Sr3SiN3 (R-3)

This crystal was modelled from Sr3GeN3 (R-3) by replacing Ge by Si.

How was it computed?
Structure relaxed by r2SCAN in the program VASP. Also run on that structure: the hybrid HSE06 (VASP). Relaxed separately: PBEsol (GPAW) and the machine-learned potential MACE-MPA-0.

Computing times, on virtual CPUs of a shared AMD EPYC server
Method | k-points | One run
r2SCAN (VASP) | 4×4×4 | not given
r2SCAN (GPAW) | 4×4×4 | 7.8 min on 8 CPUs
PBEsol (GPAW) | 4×4×4 | 3.8 min on 2 CPUs
GLLB-SC (GPAW) | 4×4×4 | 4.8 min on 2 CPUs
rMGGAC (VASP) | 4×4×4 | not given
M08-SO (VASP) | 2×2×2 | not given
HSE06 (VASP) | 2×2×2 | not given
MACE-MPA-0 | n/a | under 1 s on 1 CPU
One run is the wall time to compute the 14-atom cell from scratch, at fixed geometry with those k-points, plus any analysis of its bands, orbitals and charges, which differs between methods.

Where are the atoms?
The crystal is trigonal (R-3). Its primitive cell in extended XYZ format, in Å:
14
Lattice="4.7825 2.7612 3.22 -4.7825 2.7612 3.22 0 -5.5224 3.22" pbc="T T T"
N -0.56 1.608 6.648
N 0.56 -1.608 3.012
N -1.113 -1.289 6.648
N 1.113 1.289 3.012
N 1.673 -0.319 6.648
N -1.673 0.319 3.012
Si 0 0 3.534
Si 0 0 6.126
Sr -0.848 -3.185 4.844
Sr 0.848 3.185 4.816
Sr 3.182 0.858 4.844
Sr -3.182 -0.858 4.816
Sr -2.334 2.327 4.844
Sr 2.334 -2.327 4.816

Sr has 5 N at 2.58 to 2.80 Å; Si has 3 N at 1.78 Å.

What is known of its stability?
At 0 K, MACE-MPA-0 finds no imaginary vibration at the zone centre.

What does the calculation predict?
Property | r2SCAN | HSE06 | PBEsol | MACE-MPA-0
Band gap (eV) | 0.28 | 0.56 | 0.21 | n/a
Formation energy (eV/atom) | −1.078 | n/a | −0.963 | −0.933
Volume per atom (Å³) | 18.22 | n/a | 17.88 | 18.33
Bulk modulus (GPa) | n/a | n/a | n/a | 58

M08-SO typically makes a semiconductor's gap 1.7 eV too wide. The hybrid M08-SO in the program VASP disagrees on the band gap, giving 2.07 eV.